Crystal record: Ga2B2NAs3 (Cm)

Ga2B2NAs3 was built from Ga4NAs3 (Cm; itself made from GaAs by substitution) by replacing 50% of the Ga by In in an ordered pattern, then replacing In by B.

r2SCAN: meta-GGA DFT (our DFT code), gave the structure
PBEsol: plane-wave DFT (our DFT code), relaxed for itself
PET-OMAD-S: machine-learned potential, relaxed for itself

Computing times, on virtual CPUs of a shared AMD EPYC server
Method | k-points | One run
r2SCAN (our DFT code) | 11×11×6 | 4.2 min on 1 CPU
PBEsol (our DFT code) | 11×11×6 | 1.8 min on 1 CPU
r2SCAN-L (VASP) | 11×11×6 | not given
LAK (VASP) | 11×11×6 | not given
HSE06 (our DFT code) | 10×10×6 | 2.4 min on 8 CPUs
PET-OMAD-S | n/a | under 1 s on 1 CPU
One run is the wall time to compute the 8-atom cell from scratch, at fixed geometry with those k-points, plus any analysis of its bands, orbitals and charges, which differs between methods.

A machine-learned potential finds that this structure, once disturbed, distorts and gains at least 207 meV per atom. The density of states is a broadened average over interpolated bands, and can be 20% or more from the value at the Fermi level itself.

data_Ga2B2NAs3
_symmetry_space_group_name_H-M 'Cm'
_symmetry_Int_Tables_number 8
_cell_length_a 11.658
_cell_length_b 3.476
_cell_length_c 6.128
_cell_angle_alpha 90
_cell_angle_beta 100.01
_cell_angle_gamma 90
loop_
_atom_site_label
_atom_site_fract_x
_atom_site_fract_y
_atom_site_fract_z
N1 0.2034 0 0.0932
Ga1 0.0341 0 0.0205
B1 0.4867 0 0.4834
Ga2 0.2432 0 0.7898
B2 0.7431 0 0.2314
As1 0.6679 0 0.5243
As2 0.9233 0 0.3154
As3 0.4484 0 0.792

Formation energy (eV/atom): r2SCAN gives 0.064, PBEsol gives 0.114, PET-OMAD-S gives 0.102
Volume per atom (Å³): r2SCAN gives 15.28, PBEsol gives 15.05, PET-OMAD-S gives 15.02
Density of states at E_F (states/eV per atom): r2SCAN gives 0.08, PBEsol gives 0.10
Highest phonon at Γ (cm⁻¹): r2SCAN gives 711, PBEsol gives 701, PET-OMAD-S gives 710

It has no band gap in r2SCAN. It has none in HSE06 either. Local-orbital rev-vdW-DF2 in the program CP2K has no result, as it failed a test of convergence.

At 0 K, r2SCAN finds it unstable, with imaginary vibration at the zone centre (down to 582i cm⁻¹). In r2SCAN it is unstable against its elements.